Relaxed structures: GaB4N3P2

In GaB4N3P2, one Ga atom in 4 was replaced by Al, Zn or Pb. All runs used one cell of 40 atoms, in which the atoms and the lattice relaxed.

Al substituting for Ga in GaB4N3P2 (R3m), 1 in 4, relaxed in PBEsol (VASP):
{"group": "R3m", "cell": {"a": 5.909, "c": 36.752}, "sites": [["Al", "3a", 0, 0, 0.8103], ["B", "3a", 0, 0, 0.0008], ["B", "3a", 0, 0, 0.2036], ["B", "3a", 0, 0, 0.3903], ["B", "3a", 0, 0, 0.5936], ["B", "9b", 0.0016, 0.5008, 0.3903], ["B", "9b", 0.0017, 0.5009, 0.2036], ["B", "9b", 0.1667, 0.3334, 0.9269], ["B", "9b", 0.167, 0.334, 0.3341], ["Ga", "9b", 0.0002, 0.5001, 0.8077], ["N", "3a", 0, 0, 0.1626], ["N", "3a", 0, 0, 0.3476], ["N", "3a", 0, 0, 0.551], ["N", "9b", 0.0008, 0.5004, 0.3476], ["N", "9b", 0.1671, 0.3341, 0.8843], ["N", "9b", 0.1684, 0.3368, 0.4958], ["P", "3a", 0, 0, 0.7455], ["P", "3a", 0, 0, 0.9478], ["P", "9b", 0, 0.5, 0.9478], ["P", "9b", 0.0007, 0.5003, 0.7443]]}

Zn substituting for Ga in GaB4N3P2 (R3m), 1 in 4, relaxed in PBEsol (VASP):
{"group": "R3m", "cell": {"a": 5.893, "c": 36.968}, "sites": [["B", "3a", 0, 0, 0.0007], ["B", "3a", 0, 0, 0.2034], ["B", "3a", 0, 0, 0.3903], ["B", "3a", 0, 0, 0.593], ["B", "9b", 0.0006, 0.5003, 0.001], ["B", "9b", 0.0006, 0.5003, 0.2029], ["B", "9b", 0.0009, 0.5004, 0.3898], ["B", "9b", 0.1669, 0.3337, 0.926], ["Ga", "9b", 0.1676, 0.3352, 0.1423], ["N", "3a", 0, 0, 0.163], ["N", "3a", 0, 0, 0.3478], ["N", "3a", 0, 0, 0.5517], ["N", "9b", 0.002, 0.501, 0.1633], ["N", "9b", 0.1673, 0.3347, 0.6808], ["N", "9b", 0.1676, 0.3352, 0.8845], ["P", "3a", 0, 0, 0.7448], ["P", "3a", 0, 0, 0.9478], ["P", "9b", 0.0006, 0.5003, 0.9482], ["P", "9b", 0.001, 0.5005, 0.7451], ["Zn", "3a", 0, 0, 0.8061]]}

Pb substituting for Ga in GaB4N3P2 (R3m), 1 in 4, relaxed in PBEsol (VASP):
{"group": "R3m", "cell": {"a": 5.957, "c": 37.414}, "sites": [["B", "3a", 0, 0, 0.2047], ["B", "3a", 0, 0, 0.39], ["B", "3a", 0, 0, 0.5954], ["B", "3a", 0, 0, 0.9991], ["B", "9b", 0.004, 0.502, 0.2055], ["B", "9b", 0.0087, 0.5044, 0.0002], ["B", "9b", 0.167, 0.3341, 0.9271], ["B", "9b", 0.1714, 0.3427, 0.7216], ["Ga", "9b", 0.0014, 0.5007, 0.8093], ["N", "3a", 0, 0, 0.164], ["N", "3a", 0, 0, 0.3476], ["N", "3a", 0, 0, 0.5537], ["N", "9b", 0.0191, 0.5096, 0.1657], ["N", "9b", 0.1678, 0.3357, 0.8854], ["N", "9b", 0.1735, 0.3471, 0.6797], ["P", "3a", 0, 0, 0.7345], ["P", "3a", 0, 0, 0.9471], ["P", "9b", 0.0022, 0.5011, 0.9482], ["P", "9b", 0.1675, 0.3349, 0.078], ["Pb", "3a", 0, 0, 0.8022]]}
